Relaxed structures: TaSi2

In TaSi2, one Ta atom in 9 was replaced by Ag, Sb or Pb. All runs used one cell of 27 atoms, in which the atoms and the lattice relaxed.

Ag substituting for Ta in TaSi2 (P3212), 1 in 9, relaxed in r2SCAN:
27
Lattice="-2.3779 -4.1439 6.6437 4.746 0 6.6402 -2.3779 4.1439 6.6437" pbc="T T T"
Si -1.139 -0.677 4.436
Ta -1.193 2.082 4.426
Si 1.131 0.68 4.452
Si -0.003 -1.249 6.642
Si -0.003 1.243 6.642
Ta 2.391 0.009 6.653
Si 1.132 -0.677 8.849
Si -1.138 0.68 8.833
Ta -1.162 -2.1 8.851
Si 3.619 0.68 8.86
Ta 1.187 2.082 8.859
Si -1.215 3.482 8.937
Si -1.169 -0.662 10.991
Si -3.595 0.665 11.016
Ta 1.189 -2.055 11.103
Si 1.12 0.68 11.065
Ta -1.223 2.043 11.077
Si 1.225 3.469 11.084
Si 2.309 2.778 13.245
Si 2.322 -2.775 13.318
Si 0.053 -1.365 13.324
Ag -2.381 -0.039 13.286
Ta 2.348 0.009 13.272
Si 0.039 1.369 13.25
Si 1.137 -0.675 15.485
Ta 1.172 2.089 15.466
Si -1.167 0.665 15.556

Ag substituting for Ta in TaSi2 (P3212), 1 in 9, relaxed in PBEsol:
27
Lattice="-2.3701 -4.1294 6.6339 4.7279 0 6.6296 -2.3701 4.1294 6.6339" pbc="T T T"
Si -1.141 -0.677 4.428
Si 1.132 0.679 4.444
Ta -1.189 2.075 4.42
Si -0.004 -1.255 6.632
Ta 2.382 0.009 6.643
Si -0.004 1.249 6.632
Ta -1.16 -2.092 8.838
Si 1.132 -0.677 8.837
Si -1.14 0.679 8.821
Si 3.6 0.68 8.847
Ta 1.18 2.075 8.845
Si -1.208 3.465 8.915
Si -1.17 -0.664 10.984
Si -3.582 0.666 11.006
Si 1.12 0.68 11.048
Ta 1.183 -2.049 11.087
Ta -1.218 2.038 11.061
Si 1.215 3.455 11.066
Si 0.031 1.367 13.234
Si 2.308 2.766 13.231
Si 2.319 -2.763 13.294
Si 0.042 -1.363 13.298
Ag -2.374 -0.033 13.266
Ta 2.338 0.009 13.252
Ta 1.167 2.08 15.442
Si 1.135 -0.675 15.462
Si -1.166 0.666 15.527

Sb substituting for Ta in TaSi2 (P3212), 1 in 9, relaxed in r2SCAN:
27
Lattice="-2.3504 -4.1991 6.6624 4.8007 0 6.6982 -2.3504 4.1991 6.6624" pbc="T T T"
Ta -1.16 2.069 4.417
Si -1.142 -0.684 4.45
Si 1.144 0.647 4.475
Si 0.018 -1.075 6.689
Ta 2.431 -0.007 6.711
Si 0.018 1.365 6.689
Ta -1.108 -2.153 8.875
Si 1.179 -0.684 8.929
Si -1.107 0.647 8.904
Si 3.675 0.632 8.954
Ta 1.197 2.069 8.962
Si -1.141 3.451 9.007
Si -1.173 -0.748 11.034
Si -3.618 0.631 10.988
Si 1.163 0.632 11.124
Ta 1.216 -2.1 11.157
Ta -1.205 2.046 11.166
Si 1.279 3.466 11.179
Si 0.23 1.47 13.303
Si 2.421 2.789 13.327
Si 2.257 -2.729 13.437
Si 0.066 -1.41 13.412
Ta 2.406 -0.007 13.367
Sb -2.332 0.403 13.352
Si 1.208 -0.733 15.561
Ta 1.271 2.099 15.583
Si -1.046 0.631 15.716

Sb substituting for Ta in TaSi2 (P3212), 1 in 9, relaxed in PBEsol:
27
Lattice="-2.3427 -4.1768 6.6507 4.7967 0 6.6906 -2.3427 4.1768 6.6507" pbc="T T T"
Si -1.142 -0.688 4.445
Ta -1.161 2.06 4.416
Si 1.15 0.651 4.469
Si 0.022 -1.089 6.679
Ta 2.425 -0.001 6.701
Si 0.022 1.362 6.679
Ta -1.104 -2.142 8.857
Si 1.187 -0.688 8.913
Si 3.664 0.637 8.94
Si -1.106 0.651 8.889
Ta 1.205 2.06 8.942
Si -1.14 3.433 8.994
Si -1.158 -0.744 11.015
Si -3.612 0.639 10.98
Ta 1.218 -2.087 11.143
Si 1.178 0.637 11.109
Ta -1.194 2.034 11.152
Si 1.268 3.448 11.156
Ta 2.416 -0.001 13.347
Sb -2.32 0.345 13.33
Si 0.219 1.452 13.296
Si 2.418 2.791 13.309
Si 2.279 -2.725 13.404
Si 0.08 -1.386 13.39
Si 1.231 -0.729 15.544
Ta 1.281 2.09 15.557
Si -1.029 0.639 15.68

Pb substituting for Ta in TaSi2 (P3212), 1 in 9, relaxed in r2SCAN:
27
Lattice="-2.3804 -4.2045 6.7253 4.7712 0 6.729 -2.3804 4.2045 6.7253" pbc="T T T"
Ta -1.168 2.094 4.443
Si -1.146 -0.675 4.485
Si 1.15 0.688 4.513
Si 0.003 -1.205 6.727
Ta 2.42 0.005 6.735
Si 0.003 1.222 6.727
Si -1.143 0.688 8.94
Ta -1.138 -2.141 8.957
Si 1.153 -0.675 8.968
Si 3.65 0.66 8.992
Ta 1.175 2.094 9.01
Si -1.208 3.508 9.145
Si -1.165 -0.696 11.033
Si -3.618 0.7 11.045
Si 1.128 0.66 11.19
Ta -1.235 2.064 11.222
Si 1.249 3.513 11.233
Ta 1.198 -2.068 11.254
Ta 2.358 0.005 13.447
Si 0.127 1.471 13.383
Si 2.289 2.738 13.372
Si 2.27 -2.734 13.525
Si 0.109 -1.466 13.535
Pb -2.377 0.017 13.452
Si 1.149 -0.691 15.675
Ta 1.199 2.137 15.653
Si -1.136 0.7 15.858

Pb substituting for Ta in TaSi2 (P3212), 1 in 9, relaxed in PBEsol:
27
Lattice="-2.3737 -4.1871 6.7111 4.756 0 6.7142 -2.3737 4.1871 6.7111" pbc="T T T"
Ta -1.168 2.086 4.439
Si -1.147 -0.677 4.476
Si 1.151 0.691 4.502
Si 0.003 -1.211 6.712
Ta 2.409 0.006 6.721
Si 0.003 1.226 6.712
Ta -1.139 -2.13 8.935
Si 1.152 -0.677 8.949
Si -1.146 0.691 8.923
Si 3.628 0.663 8.971
Ta 1.174 2.086 8.985
Si -1.209 3.491 9.116
Si -1.159 -0.696 11.02
Si -3.612 0.698 11.034
Ta 1.193 -2.061 11.228
Si 1.133 0.663 11.167
Ta -1.229 2.057 11.2
Si 1.232 3.494 11.207
Pb -2.371 0.015 13.423
Ta 2.353 0.006 13.417
Si 0.116 1.457 13.365
Si 2.288 2.736 13.353
Si 2.272 -2.731 13.484
Si 0.1 -1.451 13.496
Si 1.156 -0.693 15.643
Ta 1.195 2.126 15.622
Si -1.13 0.698 15.813
